Tetragonal NbMo2 from first principles

The starting structure is that of Mo (Im-3m), with 1/3 of the Mo replaced by Nb in one ordered arrangement.

Method
PBE: plane-wave DFT (GPAW), gave the structure
SevenNet-0: machine-learned potential, relaxed for itself

Computing times, on virtual CPUs of a shared server
Method | k-points | One run
PBE (GPAW) | 11×11×11 | 98 s on 2 CPUs
revTPSS (VASP) | 11×11×11 | not given
SevenNet-0 | n/a | under 1 s on 1 CPU
One run is the wall time to compute the 3-atom cell from scratch, at fixed geometry with those k-points, plus any analysis of its bands, orbitals and charges, which differs between methods.

The density of states is a broadened average over interpolated bands, and can be 20% or more from the value at the Fermi level itself. The Fermi velocity is from interpolated bands, which at times puts it 10 to 20% too low.

Structure
The crystal is tetragonal (I4/mmm). Its primitive cell in fractional coordinates:
a, b, c = 3.199, 3.199, 5.322 Å; α, β, γ = 107.49°, 72.51°, 90°
Nb 0 0 0
Mo 0.6701 0.3299 0.6599
Mo 0.3299 0.6701 0.3401

Properties
Property | PBE | SevenNet-0
Formation energy (eV/atom) | −0.114 | −0.153
Volume per atom (Å³) | 16.43 | 16.73
Bulk modulus (GPa) | 230 | 223
Density of states at E_F (states/eV per atom) | 0.49 | n/a
Shear modulus (GPa) | 99 | 34
Debye temperature from elasticity (K) | 420 | 252
Highest phonon at Γ (cm⁻¹) | 255 | 190
Mean Fermi velocity (10⁵ m/s) | 7.6 | n/a

It has no band gap in PBE, and the states at the Fermi level are mainly Mo d and Nb d.

Stability
At 0 K, PBE finds no imaginary vibration at the zone centre.